Relaxed structures: BiPd

Films of BiPd with (10-10) faces were cut to different thicknesses. Each has the bulk's composition, and bare surfaces. The in-plane lattice was held at the bulk's, and all atoms relaxed.

The (10-10) surface of BiPd (P63/mmc), 3.7 Å film, relaxed in PBEsol (GPAW):
4
Lattice="4.2462 0 0 0 5.6555 0 0 0 15.4575" pbc="T T F"
Bi 0 1.414 6.704
Pd 2.123 0 7.729
Pd 2.123 2.828 7.729
Bi 0 4.242 8.754

The (10-10) surface of BiPd (P63/mmc), 7.4 Å film, relaxed in PBEsol (GPAW):
8
Lattice="4.2462 0 0 0 5.6555 0 0 0 19.1437" pbc="T T F"
Bi 0 1.414 6.649
Pd 2.123 0.023 7.789
Pd 2.123 2.805 7.789
Bi 0 4.242 8.845
Bi 2.123 1.414 10.299
Pd 0 2.851 11.354
Pd 0 5.632 11.354
Bi 2.123 4.242 12.495

The (10-10) surface of BiPd (P63/mmc), 11.1 Å film, relaxed in PBEsol (GPAW):
12
Lattice="4.2462 0 0 0 5.6555 0 0 0 22.8299" pbc="T T F"
Bi 0 1.414 6.695
Pd 2.123 0.017 7.817
Pd 2.123 2.81 7.817
Bi 0 4.242 8.892
Bi 2.123 1.414 10.243
Pd 0 0 11.415
Pd 0 2.828 11.415
Bi 2.123 4.242 12.587
Bi 0 1.414 13.938
Pd 2.123 2.845 15.013
Pd 2.123 5.638 15.013
Bi 0 4.242 16.135

The (10-10) surface of BiPd (P63/mmc), 14.7 Å film, relaxed in PBEsol (GPAW):
16
Lattice="4.2462 0 0 0 5.6555 0 0 0 26.5161" pbc="T T F"
Bi 0 1.414 6.705
Pd 2.123 0.008 7.827
Pd 2.123 2.82 7.827
Bi 0 4.242 8.926
Bi 2.123 1.414 10.236
Pd 0 2.835 11.432
Pd 0 5.649 11.432
Bi 2.123 4.242 12.652
Bi 0 1.414 13.864
Pd 2.123 0.007 15.084
Pd 2.123 2.821 15.084
Bi 0 4.242 16.28
Bi 2.123 1.414 17.59
Pd 0 2.836 18.69
Pd 0 5.647 18.69
Bi 2.123 4.242 19.811
